Triclinic Cd2Mg3ZnS2Se4 from first principles

This crystal was modelled from CdZn2SSe2 (Imm2; itself made from ZnSe by substitution) by replacing 75% of the Zn by Mg in an ordered pattern.

How was it computed?
Structure relaxed by HSE06 in our DFT code. Also run on that structure: PBEsol+U (VASP; U = 7.5 eV on Zn d). Relaxed separately: r2SCAN (our DFT code).

Computing times, on virtual CPUs of a shared AMD EPYC server
Method | k-points | One run
HSE06 (our DFT code) | 3×3×3 | 2.3 min on 2 CPUs
r2SCAN (our DFT code) | 4×4×4 | 3.7 min on 1 CPU
PBEsol+U (VASP) | 4×4×4 | not given
r2SCAN+D4 (our DFT code) | 4×4×4 | 2.2 min on 2 CPUs
One run is the wall time to compute the 12-atom cell from scratch, at fixed geometry with those k-points, plus any analysis of its bands, orbitals and charges, which differs between methods. Semilocal runs correct the energies, forces and stresses of HSE06 (our DFT code) for a coarse k-mesh, and a single run's time leaves them out.

The formation energy's elemental references include the S8 molecule. The HSE06 k-mesh is coarse, which can put its gap about 0.05 eV off.

What does the calculation predict?
Method | Band gap (eV) | Formation energy (eV/atom) | Volume per atom (Å³) | Harmonic-mean electron mass (m_e)
HSE06 | 2.80 | −1.130 | 25.42 | n/a
r2SCAN | 2.37 | −1.164 | 25.27 | 0.191
PBEsol+U | 1.74 | n/a | n/a | n/a

In HSE06 the gap is direct in this ordered cell.

What is known of its stability?
At 0 K, HSE06 finds no imaginary vibration at the zone centre. Its HSE06 energy of mixing from CdZn2SSe2 and CdMg2SSe2 in the Imm2 structure is +3 meV/atom.

Where are the atoms?
The crystal is triclinic (P1). Its primitive cell in POSCAR format:
Cd2Mg3ZnS2Se4
1.0
2.0835 6.2271 2.9451
-2.0829 6.2224 -2.9355
-4.1666 0.0043 5.8808
S Mg Zn Se Cd
2 3 1 4 2
Direct
0.6174 0.3804 0.1181
0.1208 0.889 0.6163
0.3389 0.3333 0.0038
0.8424 0.8356 0.5024
0.6656 0.6578 0.0032
0.1648 0.1591 0.5037
0.4502 0.2005 0.6256
0.9583 0.7038 0.1265
0.8068 0.5324 0.6245
0.2951 0.0435 0.1386
0.9959 0.0088 0.9932
0.4937 0.5059 0.4942